Relaxed structures: Cd4SSe3

Biaxial strain was applied to Cd4SSe3 in the (001) plane. Positive strain is tensile. Indices refer to the conventional cell of the ordered crystal (Pm). On the hexagonal axes of the simpler crystal in which S and Se aren't told apart, (001) is of the type {10-10}. The atoms and the rest of the lattice relaxed, so that the only stress is the imposed one.

Cd4SSe3 (Pm), relaxed in HSE06 (our DFT code):
{"group": "Pm", "cell": {"a": 7.01, "b": 4.301, "c": 7.454, "beta": 90.02}, "sites": [["Cd", "1a", 0.0037, 0, 0.8339], ["Cd", "1a", 0.505, 0, 0.1755], ["Cd", "1b", 0.5057, 0.5, 0.6579], ["Cd", "1b", 0.9863, 0.5, 0.3326], ["S", "1b", 0.6214, 0.5, 0.3319], ["Se", "1a", 0.1242, 0, 0.1701], ["Se", "1a", 0.6244, 0, 0.8351], ["Se", "1b", 0.1259, 0.5, 0.6629]]}

Cd4SSe3 (Pm), relaxed in LDA (VASP):
{"group": "Pm", "cell": {"a": 6.884, "b": 4.214, "c": 7.302, "beta": 90.03}, "sites": [["Cd", "1a", 0.0034, 0, 0.8339], ["Cd", "1a", 0.5046, 0, 0.1759], ["Cd", "1b", 0.5058, 0.5, 0.6575], ["Cd", "1b", 0.9853, 0.5, 0.3325], ["S", "1b", 0.6213, 0.5, 0.3315], ["Se", "1a", 0.1247, 0, 0.1705], ["Se", "1a", 0.6247, 0, 0.8355], ["Se", "1b", 0.1267, 0.5, 0.6627]]}

Cd4SSe3 (Pm), relaxed in revTPSS (VASP):
{"group": "Pm", "cell": {"a": 7.007, "b": 4.314, "c": 7.475, "beta": 90.02}, "sites": [["Cd", "1a", 0.0044, 0, 0.8341], ["Cd", "1a", 0.5052, 0, 0.1751], ["Cd", "1b", 0.5062, 0.5, 0.6583], ["Cd", "1b", 0.9866, 0.5, 0.3325], ["S", "1b", 0.6207, 0.5, 0.3317], ["Se", "1a", 0.1238, 0, 0.1703], ["Se", "1a", 0.624, 0, 0.8352], ["Se", "1b", 0.1256, 0.5, 0.6628]]}

Cd4SSe3 (Pm), -1.6% biaxial strain in the (001) plane, relaxed in HSE06 (our DFT code):
{"group": "Pm", "cell": {"a": 6.898, "b": 4.232, "c": 7.582, "beta": 90.03}, "sites": [["Cd", "1a", 0.005, 0, 0.1667], ["Cd", "1a", 0.5066, 0, 0.8236], ["Cd", "1b", 0.508, 0.5, 0.3415], ["Cd", "1b", 0.9883, 0.5, 0.6678], ["S", "1b", 0.6198, 0.5, 0.6632], ["Se", "1a", 0.1225, 0, 0.8354], ["Se", "1a", 0.6221, 0, 0.1597], ["Se", "1b", 0.1242, 0.5, 0.3422]]}

Cd4SSe3 (Pm), -1.6% biaxial strain in the (001) plane, relaxed in PBEsol (our DFT code):
{"group": "Pm", "cell": {"a": 6.831, "b": 4.188, "c": 7.508, "beta": 90.03}, "sites": [["Cd", "1a", 0.005, 0, 0.1671], ["Cd", "1a", 0.5067, 0, 0.8228], ["Cd", "1b", 0.5084, 0.5, 0.3414], ["Cd", "1b", 0.9876, 0.5, 0.6682], ["S", "1b", 0.6195, 0.5, 0.6627], ["Se", "1a", 0.1227, 0, 0.8359], ["Se", "1a", 0.622, 0, 0.1587], ["Se", "1b", 0.1246, 0.5, 0.343]]}

Cd4SSe3 (Pm), -1.6% biaxial strain in the (001) plane, relaxed in r2SCAN (our DFT code):
{"group": "Pm", "cell": {"a": 6.888, "b": 4.226, "c": 7.576, "beta": 90.04}, "sites": [["Cd", "1a", 0.0051, 0, 0.1668], ["Cd", "1a", 0.5067, 0, 0.8233], ["Cd", "1b", 0.5082, 0.5, 0.3414], ["Cd", "1b", 0.9882, 0.5, 0.668], ["S", "1b", 0.6196, 0.5, 0.6629], ["Se", "1a", 0.1225, 0, 0.8358], ["Se", "1a", 0.6219, 0, 0.1591], ["Se", "1b", 0.1243, 0.5, 0.3427]]}

Cd4SSe3 (Pm), -1.6% biaxial strain in the (001) plane, relaxed in LDA (VASP):
{"group": "Pm", "cell": {"a": 6.774, "b": 4.147, "c": 7.438, "beta": 90.04}, "sites": [["Cd", "1a", 0.0048, 0, 0.1671], ["Cd", "1a", 0.5065, 0, 0.8228], ["Cd", "1b", 0.5083, 0.5, 0.3414], ["Cd", "1b", 0.9876, 0.5, 0.6682], ["S", "1b", 0.6195, 0.5, 0.6627], ["Se", "1a", 0.1229, 0, 0.8361], ["Se", "1a", 0.622, 0, 0.1585], ["Se", "1b", 0.1248, 0.5, 0.3432]]}

Cd4SSe3 (Pm), -1.6% biaxial strain in the (001) plane, relaxed in revTPSS (VASP):
{"group": "Pm", "cell": {"a": 6.895, "b": 4.245, "c": 7.613, "beta": 90.05}, "sites": [["Cd", "1a", 0.0059, 0, 0.167], ["Cd", "1a", 0.5071, 0, 0.8236], ["Cd", "1b", 0.5089, 0.5, 0.3406], ["Cd", "1b", 0.9887, 0.5, 0.6683], ["S", "1b", 0.6187, 0.5, 0.6626], ["Se", "1a", 0.1219, 0, 0.8361], ["Se", "1a", 0.6216, 0, 0.1589], ["Se", "1b", 0.1238, 0.5, 0.343]]}

Cd4SSe3 (Pm), -0.8% biaxial strain in the (001) plane, relaxed in HSE06 (our DFT code):
{"group": "Pm", "cell": {"a": 6.954, "b": 4.266, "c": 7.517, "beta": 90.0}, "sites": [["Cd", "1a", 0.0043, 0, 0.1663], ["Cd", "1a", 0.5058, 0, 0.8241], ["Cd", "1b", 0.5068, 0.5, 0.3419], ["Cd", "1b", 0.9873, 0.5, 0.6675], ["S", "1b", 0.6207, 0.5, 0.6657], ["Se", "1a", 0.1234, 0, 0.8326], ["Se", "1a", 0.6232, 0, 0.1623], ["Se", "1b", 0.1251, 0.5, 0.3396]]}

Cd4SSe3 (Pm), -0.8% biaxial strain in the (001) plane, relaxed in PBEsol (our DFT code):
{"group": "Pm", "cell": {"a": 6.886, "b": 4.222, "c": 7.44, "beta": 90.01}, "sites": [["Cd", "1a", 0.0044, 0, 0.1664], ["Cd", "1a", 0.5058, 0, 0.8235], ["Cd", "1b", 0.5072, 0.5, 0.342], ["Cd", "1b", 0.9865, 0.5, 0.6678], ["S", "1b", 0.6203, 0.5, 0.6656], ["Se", "1a", 0.1236, 0, 0.8327], ["Se", "1a", 0.6233, 0, 0.1617], ["Se", "1b", 0.1255, 0.5, 0.3402]]}

Cd4SSe3 (Pm), -0.8% biaxial strain in the (001) plane, relaxed in r2SCAN (our DFT code):
{"group": "Pm", "cell": {"a": 6.944, "b": 4.26, "c": 7.508, "beta": 90.01}, "sites": [["Cd", "1a", 0.0044, 0, 0.1664], ["Cd", "1a", 0.5058, 0, 0.8239], ["Cd", "1b", 0.507, 0.5, 0.3418], ["Cd", "1b", 0.9871, 0.5, 0.6677], ["S", "1b", 0.6204, 0.5, 0.6656], ["Se", "1a", 0.1235, 0, 0.8327], ["Se", "1a", 0.6232, 0, 0.162], ["Se", "1b", 0.1252, 0.5, 0.3399]]}

Cd4SSe3 (Pm), -0.8% biaxial strain in the (001) plane, relaxed in LDA (VASP):
{"group": "Pm", "cell": {"a": 6.829, "b": 4.181, "c": 7.37, "beta": 90.0}, "sites": [["Cd", "1a", 0.0041, 0, 0.1666], ["Cd", "1a", 0.5055, 0, 0.8235], ["Cd", "1b", 0.5071, 0.5, 0.342], ["Cd", "1b", 0.9865, 0.5, 0.6678], ["S", "1b", 0.6205, 0.5, 0.6656], ["Se", "1a", 0.1238, 0, 0.8328], ["Se", "1a", 0.6234, 0, 0.1615], ["Se", "1b", 0.1258, 0.5, 0.3403]]}

Cd4SSe3 (Pm), -0.8% biaxial strain in the (001) plane, relaxed in revTPSS (VASP):
{"group": "Pm", "cell": {"a": 6.951, "b": 4.28, "c": 7.544, "beta": 90.02}, "sites": [["Cd", "1a", 0.0051, 0, 0.1664], ["Cd", "1a", 0.5061, 0, 0.8243], ["Cd", "1b", 0.5075, 0.5, 0.3412], ["Cd", "1b", 0.9876, 0.5, 0.6678], ["S", "1b", 0.6197, 0.5, 0.6655], ["Se", "1a", 0.1229, 0, 0.8328], ["Se", "1a", 0.6229, 0, 0.1619], ["Se", "1b", 0.1248, 0.5, 0.3401]]}

Cd4SSe3 (Pm), +0.8% biaxial strain in the (001) plane, relaxed in HSE06 (our DFT code):
{"group": "Pm", "cell": {"a": 7.066, "b": 4.335, "c": 7.391, "beta": 90.04}, "sites": [["Cd", "1a", 0.0031, 0, 0.8341], ["Cd", "1a", 0.5042, 0, 0.1751], ["Cd", "1b", 0.5046, 0.5, 0.6577], ["Cd", "1b", 0.9853, 0.5, 0.3327], ["S", "1b", 0.6222, 0.5, 0.3295], ["Se", "1a", 0.1249, 0, 0.1729], ["Se", "1a", 0.6255, 0, 0.8326], ["Se", "1b", 0.1267, 0.5, 0.6654]]}

Cd4SSe3 (Pm), +0.8% biaxial strain in the (001) plane, relaxed in PBEsol (our DFT code):
{"group": "Pm", "cell": {"a": 6.998, "b": 4.29, "c": 7.308, "beta": 90.06}, "sites": [["Cd", "1a", 0.0031, 0, 0.8345], ["Cd", "1a", 0.5041, 0, 0.1752], ["Cd", "1b", 0.5048, 0.5, 0.6571], ["Cd", "1b", 0.9843, 0.5, 0.3328], ["S", "1b", 0.622, 0.5, 0.3288], ["Se", "1a", 0.1253, 0, 0.1737], ["Se", "1a", 0.6257, 0, 0.8325], ["Se", "1b", 0.1272, 0.5, 0.6655]]}

Cd4SSe3 (Pm), +0.8% biaxial strain in the (001) plane, relaxed in r2SCAN (our DFT code):
{"group": "Pm", "cell": {"a": 7.056, "b": 4.329, "c": 7.374, "beta": 90.05}, "sites": [["Cd", "1a", 0.0031, 0, 0.8344], ["Cd", "1a", 0.5042, 0, 0.175], ["Cd", "1b", 0.5046, 0.5, 0.6575], ["Cd", "1b", 0.985, 0.5, 0.3328], ["S", "1b", 0.6221, 0.5, 0.329], ["Se", "1a", 0.1252, 0, 0.1734], ["Se", "1a", 0.6256, 0, 0.8323], ["Se", "1b", 0.1269, 0.5, 0.6656]]}

Cd4SSe3 (Pm), +0.8% biaxial strain in the (001) plane, relaxed in LDA (VASP):
{"group": "Pm", "cell": {"a": 6.939, "b": 4.248, "c": 7.234, "beta": 90.06}, "sites": [["Cd", "1a", 0.0028, 0, 0.8344], ["Cd", "1a", 0.5037, 0, 0.1753], ["Cd", "1b", 0.5047, 0.5, 0.6572], ["Cd", "1b", 0.9843, 0.5, 0.3328], ["S", "1b", 0.6222, 0.5, 0.3286], ["Se", "1a", 0.1255, 0, 0.1737], ["Se", "1a", 0.6259, 0, 0.8326], ["Se", "1b", 0.1276, 0.5, 0.6655]]}

Cd4SSe3 (Pm), +0.8% biaxial strain in the (001) plane, relaxed in revTPSS (VASP):
{"group": "Pm", "cell": {"a": 7.064, "b": 4.349, "c": 7.407, "beta": 90.05}, "sites": [["Cd", "1a", 0.0036, 0, 0.8345], ["Cd", "1a", 0.5043, 0, 0.1745], ["Cd", "1b", 0.505, 0.5, 0.6578], ["Cd", "1b", 0.9856, 0.5, 0.3328], ["S", "1b", 0.6216, 0.5, 0.3289], ["Se", "1a", 0.1247, 0, 0.1735], ["Se", "1a", 0.6252, 0, 0.8323], ["Se", "1b", 0.1265, 0.5, 0.6657]]}

Cd4SSe3 (Pm), +1.6% biaxial strain in the (001) plane, relaxed in HSE06 (our DFT code):
{"group": "Pm", "cell": {"a": 7.122, "b": 4.37, "c": 7.33, "beta": 90.06}, "sites": [["Cd", "1a", 0.0025, 0, 0.8343], ["Cd", "1a", 0.5035, 0, 0.1747], ["Cd", "1b", 0.5037, 0.5, 0.6576], ["Cd", "1b", 0.9845, 0.5, 0.3327], ["S", "1b", 0.6229, 0.5, 0.3273], ["Se", "1a", 0.1256, 0, 0.1756], ["Se", "1a", 0.6265, 0, 0.8301], ["Se", "1b", 0.1274, 0.5, 0.6678]]}

Cd4SSe3 (Pm), +1.6% biaxial strain in the (001) plane, relaxed in PBEsol (our DFT code):
{"group": "Pm", "cell": {"a": 7.053, "b": 4.324, "c": 7.243, "beta": 90.08}, "sites": [["Cd", "1a", 0.0026, 0, 0.8348], ["Cd", "1a", 0.5033, 0, 0.1747], ["Cd", "1b", 0.5038, 0.5, 0.6568], ["Cd", "1b", 0.9834, 0.5, 0.333], ["S", "1b", 0.6227, 0.5, 0.3262], ["Se", "1a", 0.126, 0, 0.1767], ["Se", "1a", 0.6268, 0, 0.8297], ["Se", "1b", 0.128, 0.5, 0.6681]]}

Cd4SSe3 (Pm), +1.6% biaxial strain in the (001) plane, relaxed in r2SCAN (our DFT code):
{"group": "Pm", "cell": {"a": 7.112, "b": 4.363, "c": 7.308, "beta": 90.08}, "sites": [["Cd", "1a", 0.0025, 0, 0.8346], ["Cd", "1a", 0.5034, 0, 0.1745], ["Cd", "1b", 0.5035, 0.5, 0.6572], ["Cd", "1b", 0.984, 0.5, 0.3329], ["S", "1b", 0.6229, 0.5, 0.3264], ["Se", "1a", 0.1259, 0, 0.1764], ["Se", "1a", 0.6267, 0, 0.8296], ["Se", "1b", 0.1277, 0.5, 0.6683]]}

Cd4SSe3 (Pm), +1.6% biaxial strain in the (001) plane, relaxed in LDA (VASP):
{"group": "Pm", "cell": {"a": 6.995, "b": 4.282, "c": 7.168, "beta": 90.09}, "sites": [["Cd", "1a", 0.0022, 0, 0.8347], ["Cd", "1a", 0.5029, 0, 0.1748], ["Cd", "1b", 0.5036, 0.5, 0.657], ["Cd", "1b", 0.9832, 0.5, 0.3329], ["S", "1b", 0.6229, 0.5, 0.3259], ["Se", "1a", 0.1263, 0, 0.1769], ["Se", "1a", 0.6271, 0, 0.8297], ["Se", "1b", 0.1284, 0.5, 0.6682]]}

Cd4SSe3 (Pm), +1.6% biaxial strain in the (001) plane, relaxed in revTPSS (VASP):
{"group": "Pm", "cell": {"a": 7.12, "b": 4.383, "c": 7.34, "beta": 90.09}, "sites": [["Cd", "1a", 0.003, 0, 0.8349], ["Cd", "1a", 0.5035, 0, 0.1738], ["Cd", "1b", 0.5039, 0.5, 0.6573], ["Cd", "1b", 0.9846, 0.5, 0.3332], ["S", "1b", 0.6224, 0.5, 0.3261], ["Se", "1a", 0.1255, 0, 0.1767], ["Se", "1a", 0.6264, 0, 0.8293], ["Se", "1b", 0.1274, 0.5, 0.6686]]}

Cd4SSe3 (Pm), +1.6% biaxial strain in the (001) plane, other dimensions held, relaxed in HSE06 (our DFT code):
{"group": "Pm", "cell": {"a": 7.122, "b": 4.37, "c": 7.454, "beta": 90.02}, "sites": [["Cd", "1a", 0.003, 0, 0.8339], ["Cd", "1a", 0.5043, 0, 0.1751], ["Cd", "1b", 0.5046, 0.5, 0.6579], ["Cd", "1b", 0.9858, 0.5, 0.3327], ["S", "1b", 0.6224, 0.5, 0.33], ["Se", "1a", 0.1246, 0, 0.1724], ["Se", "1a", 0.6254, 0, 0.8327], ["Se", "1b", 0.1265, 0.5, 0.6652]]}

Cd4SSe3 (Pm), +1.6% biaxial strain in the (001) plane, other dimensions held, relaxed in PBEsol (our DFT code):
{"group": "Pm", "cell": {"a": 7.053, "b": 4.324, "c": 7.374, "beta": 90.03}, "sites": [["Cd", "1a", 0.0031, 0, 0.8343], ["Cd", "1a", 0.5042, 0, 0.1752], ["Cd", "1b", 0.5048, 0.5, 0.6573], ["Cd", "1b", 0.9849, 0.5, 0.3329], ["S", "1b", 0.6222, 0.5, 0.3294], ["Se", "1a", 0.1249, 0, 0.173], ["Se", "1a", 0.6256, 0, 0.8326], ["Se", "1b", 0.1269, 0.5, 0.6653]]}

Cd4SSe3 (Pm), +1.6% biaxial strain in the (001) plane, other dimensions held, relaxed in r2SCAN (our DFT code):
{"group": "Pm", "cell": {"a": 7.112, "b": 4.363, "c": 7.441, "beta": 90.02}, "sites": [["Cd", "1a", 0.0031, 0, 0.8342], ["Cd", "1a", 0.5043, 0, 0.175], ["Cd", "1b", 0.5046, 0.5, 0.6576], ["Cd", "1b", 0.9855, 0.5, 0.3328], ["S", "1b", 0.6223, 0.5, 0.3296], ["Se", "1a", 0.1248, 0, 0.1728], ["Se", "1a", 0.6254, 0, 0.8325], ["Se", "1b", 0.1266, 0.5, 0.6654]]}

Cd4SSe3 (Pm), +1.6% biaxial strain in the (001) plane, other dimensions held, relaxed in LDA (VASP):
{"group": "Pm", "cell": {"a": 6.995, "b": 4.282, "c": 7.302, "beta": 90.03}, "sites": [["Cd", "1a", 0.0027, 0, 0.8341], ["Cd", "1a", 0.5039, 0, 0.1754], ["Cd", "1b", 0.5046, 0.5, 0.6575], ["Cd", "1b", 0.9848, 0.5, 0.3327], ["S", "1b", 0.6223, 0.5, 0.3293], ["Se", "1a", 0.1252, 0, 0.173], ["Se", "1a", 0.6257, 0, 0.8328], ["Se", "1b", 0.1272, 0.5, 0.6652]]}

Cd4SSe3 (Pm), +1.6% biaxial strain in the (001) plane, other dimensions held, relaxed in revTPSS (VASP):
{"group": "Pm", "cell": {"a": 7.12, "b": 4.383, "c": 7.475, "beta": 90.02}, "sites": [["Cd", "1a", 0.0036, 0, 0.8344], ["Cd", "1a", 0.5044, 0, 0.1744], ["Cd", "1b", 0.505, 0.5, 0.6579], ["Cd", "1b", 0.9861, 0.5, 0.333], ["S", "1b", 0.6218, 0.5, 0.3294], ["Se", "1a", 0.1244, 0, 0.1729], ["Se", "1a", 0.6251, 0, 0.8323], ["Se", "1b", 0.1262, 0.5, 0.6656]]}
